Relaxed structures: AsSe2

Sheets with different numbers of (001) layers were taken from layered AsSe2, stacked as in the bulk. Each sheet stands free in vacuum, and its atoms and in-plane lattice relaxed.

AsSe2 (C2), relaxed in rVV10 (VASP):
{"group": "C2", "cell": {"a": 15.948, "b": 4.132, "c": 12.059, "beta": 125.75}, "sites": [["As", "4c", 0.1292, 0.0063, 0.4337], ["As", "4c", 0.187, 0.9432, 0.0635], ["Se", "4c", 0.0344, 0.3397, 0.933], ["Se", "4c", 0.0926, 0.4078, 0.5626], ["Se", "4c", 0.1627, 0.8449, 0.8446], ["Se", "4c", 0.2019, 0.4086, 0.3457]]}

A sheet of AsSe2 (C2), 1 layer, relaxed in HSE06+D3 (VASP):
6
Lattice="7.7693 -0.1983 0 -1.0818 4.1579 0 0 0 16.0298" pbc="T T F"
Se 3.676 0.235 6.516
Se 0.466 1.527 7.2
As 4.476 3.262 7.613
As 2.271 0.469 8.417
Se 6.618 0.908 8.83
Se 3.363 2.373 9.514

A sheet of AsSe2 (C2), 1 layer, relaxed in rVV10 (VASP):
6
Lattice="7.9034 -0.0999 0 -1.0508 4.0389 0 0 0 16.0298" pbc="T T F"
Se 3.777 0.303 6.432
Se 0.446 1.562 7.138
As 4.655 3.148 7.658
As 2.305 0.38 8.372
Se 6.752 1.047 8.891
Se 3.407 2.363 9.597

A sheet of AsSe2 (C2), 1 layer, relaxed in r2SCAN+D3(BJ) (our DFT code):
6
Lattice="7.788 -0.1582 0 -1.0646 4.0919 0 0 0 16.0298" pbc="T T F"
Se 3.689 0.246 6.498
Se 0.459 1.532 7.185
As 4.522 3.215 7.629
As 2.273 0.446 8.401
Se 6.64 0.955 8.845
Se 3.382 2.351 9.532

A sheet of AsSe2 (C2), 2 layers, relaxed in HSE06+D3 (VASP):
12
Lattice="7.799 -0.1549 0 -1.0665 4.1423 0 0 0 20.9136" pbc="T T F"
Se 3.423 0.237 6.305
Se 0.247 1.537 7.03
As 4.266 3.258 7.351
As 2.058 0.474 8.24
Se 6.38 0.914 8.598
Se 3.18 2.396 9.277
Se 0.372 1.84 11.625
Se 3.603 0.369 12.343
As 5.989 3.907 12.685
As 1.476 2.701 13.554
Se 5.26 0.822 13.922
Se -0.432 3.825 14.606

A sheet of AsSe2 (C2), 2 layers, relaxed in rVV10 (VASP):
12
Lattice="8.0166 -0.0302 0 -1.0315 4.0392 0 0 0 20.9136" pbc="T T F"
Se 3.468 0.342 6.313
Se 0.209 1.632 7.104
As 4.431 3.218 7.413
As 2.077 0.444 8.329
Se 6.499 1.103 8.712
Se 3.262 2.458 9.419
Se 0.451 1.781 11.454
Se 3.753 0.444 12.257
As 6.259 3.785 12.603
As 1.657 2.527 13.468
Se 5.46 0.935 13.881
Se -0.34 3.704 14.584

A sheet of AsSe2 (C2), 2 layers, relaxed in r2SCAN+D3(BJ) (our DFT code):
12
Lattice="7.8449 -0.0883 0 -1.0385 4.0854 0 0 0 20.9136" pbc="T T F"
Se 3.413 0.245 6.381
Se 0.241 1.556 7.146
As 4.32 3.225 7.417
As 2.067 0.463 8.345
Se 6.399 0.948 8.696
Se 3.231 2.398 9.365
Se 0.422 1.835 11.518
Se 3.632 0.411 12.264
As 6.067 3.907 12.582
As 1.534 2.658 13.472
Se 5.306 0.903 13.83
Se -0.408 3.771 14.521
